Ni3Al7 (Im-3m)

Ni3Al7 was built from Pt3Ga7 (Im-3m) by replacing Ga by Al, then replacing Pt by Ni.

The geometry is from LDA (VASP, 450 eV cutoff) under symmetry constraints. Values from the machine-learned potential MACE-MPA-0 follow a separate relaxation.

Computing times, on virtual CPUs of a shared server
Method | k-points | One run
LDA (VASP) | 5×5×5 | 3.1 min on 1 CPU
MACE-MPA-0 | n/a | under 1 s on 1 CPU
One run is the wall time to compute the 20-atom cell from scratch, at fixed geometry with those k-points, plus any analysis of its bands, orbitals and charges, which differs between methods.

The density of states is a broadened average over interpolated bands, and can be 20% or more from the value at the Fermi level itself. The orbitals' densities at the program's own Fermi level add up to more than the LDA density of states. Two such values in three are over 10% too low, and some by half. The properties listed below are for a state with no moment on Ni.

The crystal is cubic (Im-3m). Its primitive cell in POSCAR format:
Ni3Al7
1.0
-7.1445 0 0
2.3815 -6.7359 0
2.3815 3.3679 5.8334
Al Ni
14 6
Direct
0.75 0.25 0.5
0.75 0.5 0.25
0.5 0.25 0.75
0.25 0.5 0.75
0.25 0.75 0.5
0.5 0.75 0.25
0 0 0.3197
0 0.3197 0
0.3197 0 0
0.6803 0.6803 0.6803
0 0 0.6803
0 0.6803 0
0.6803 0 0
0.3197 0.3197 0.3197
0.651 0.651 0
0.349 0 0.349
0 0.349 0.349
0.349 0.349 0
0.651 0 0.651
0 0.651 0.651

At 0 K, MACE-MPA-0 finds no imaginary vibration at the zone centre.

Method | Formation energy (eV/atom) | Volume per atom (Å³) | Bulk modulus (GPa) | Density of states within 0.4 eV of E_F (states/eV per atom)
LDA | −0.496 | 14.04 | n/a | 0.25
MACE-MPA-0 | −0.445 | 14.68 | 118 | n/a

It has no band gap in LDA, and the states at the Fermi level are mainly Ni d and Al p. The force field EAM disagrees on the volume per atom, giving 16.59 Å³.